Relaxed structures: PtAuBi2

Films of PtAuBi2 with (11-20) faces were cut to different thicknesses. Each has the bulk's composition, and bare surfaces. Indices refer to the conventional cell of the ordered crystal (R-3m). On the cubic axes of the simpler crystal in which Pt and Au aren't told apart, (11-20) is of the type {110}. The in-plane lattice was held at the bulk's, and all atoms relaxed.

PtAuBi2 (R-3m), relaxed in PBEsol (VASP):
{"group": "R-3m", "cell": {"a": 4.01, "c": 20.572}, "sites": [["Au", "3b", 0, 0, 0.5], ["Bi", "6c", 0, 0, 0.257], ["Pt", "3a", 0, 0, 0]]}

The (11-20) surface of PtAuBi2 (R-3m), 4.0 Å film, relaxed in r2SCAN (VASP):
8
Lattice="7.3062 -0.0146 0 -2.2255 6.6421 0 0 0 14.9995" pbc="T T F"
Au 3.653 -0.007 6.458
Bi 1.183 1.935 6.58
Bi 3.897 4.692 6.58
Pt -1.113 3.321 7.067
Pt 0 0 7.933
Bi 5.01 1.371 8.42
Bi 0.071 5.256 8.42
Au 2.54 3.314 8.541

The (11-20) surface of PtAuBi2 (R-3m), 4.0 Å film, relaxed in PBEsol (VASP):
8
Lattice="7.2376 -0.0166 0 -2.2066 6.5856 0 0 0 14.9995" pbc="T T F"
Au 3.619 -0.008 6.435
Bi 1.201 1.899 6.589
Bi 3.83 4.67 6.589
Pt -1.103 3.293 7.036
Pt 0 0 7.963
Bi 4.933 1.377 8.41
Bi 0.098 5.192 8.41
Au 2.516 3.284 8.564

The (11-20) surface of PtAuBi2 (R-3m), 6.0 Å film, relaxed in r2SCAN (VASP):
12
Lattice="7.3062 -0.0146 0 -2.2255 6.6421 0 0 0 16.9991" pbc="T T F"
Au 3.653 -0.007 6.486
Pt -1.113 3.321 6.586
Bi 1.174 1.677 6.654
Bi 3.906 4.951 6.654
Pt 0 0 8.5
Bi 5.115 1.678 8.5
Au 2.54 3.314 8.5
Bi -0.034 4.949 8.5
Bi 1.174 1.677 10.345
Bi 3.906 4.951 10.345
Pt -1.113 3.321 10.413
Au 3.653 -0.007 10.513

The (11-20) surface of PtAuBi2 (R-3m), 6.0 Å film, relaxed in PBEsol (VASP):
12
Lattice="7.2376 -0.0166 0 -2.2066 6.5856 0 0 0 16.9991" pbc="T T F"
Au 3.619 -0.008 6.505
Pt -1.103 3.293 6.592
Bi 1.166 1.657 6.651
Bi 3.865 4.912 6.651
Pt 0 0 8.5
Bi 5.038 1.664 8.5
Au 2.516 3.284 8.5
Bi -0.007 4.905 8.5
Bi 1.166 1.657 10.348
Bi 3.865 4.912 10.348
Pt -1.103 3.293 10.407
Au 3.619 -0.008 10.494

The (11-20) surface of PtAuBi2 (R-3m), 8.0 Å film, relaxed in r2SCAN (VASP):
16
Lattice="7.3062 -0.0146 0 -2.2255 6.6421 0 0 0 18.9986" pbc="T T F"
Au 3.653 -0.007 6.49
Bi 0.839 1.575 6.502
Bi 4.242 5.053 6.502
Pt -1.113 3.321 7.371
Au 2.54 3.314 7.949
Pt 0 0 8.641
Bi 4.895 1.349 8.72
Bi 0.186 5.279 8.72
Bi 1.299 1.958 10.279
Bi 3.782 4.67 10.279
Pt -1.113 3.321 10.358
Au 3.653 -0.007 11.05
Pt 0 0 11.627
Bi 5.354 1.732 12.497
Au 2.54 3.314 12.508
Bi -0.274 4.896 12.497

The (11-20) surface of PtAuBi2 (R-3m), 8.0 Å film, relaxed in PBEsol (VASP):
16
Lattice="7.2376 -0.0166 0 -2.2066 6.5856 0 0 0 18.9986" pbc="T T F"
Au 3.619 -0.008 6.471
Bi 0.854 1.509 6.553
Bi 4.177 5.06 6.553
Pt -1.103 3.293 7.371
Au 2.516 3.284 7.962
Pt 0 0 8.717
Bi 4.815 1.333 8.706
Bi 0.216 5.236 8.706
Bi 1.319 1.943 10.293
Pt -1.103 3.293 10.282
Bi 3.712 4.626 10.293
Au 3.619 -0.008 11.036
Pt 0 0 11.628
Bi 5.281 1.767 12.445
Bi -0.25 4.802 12.445
Au 2.516 3.284 12.527
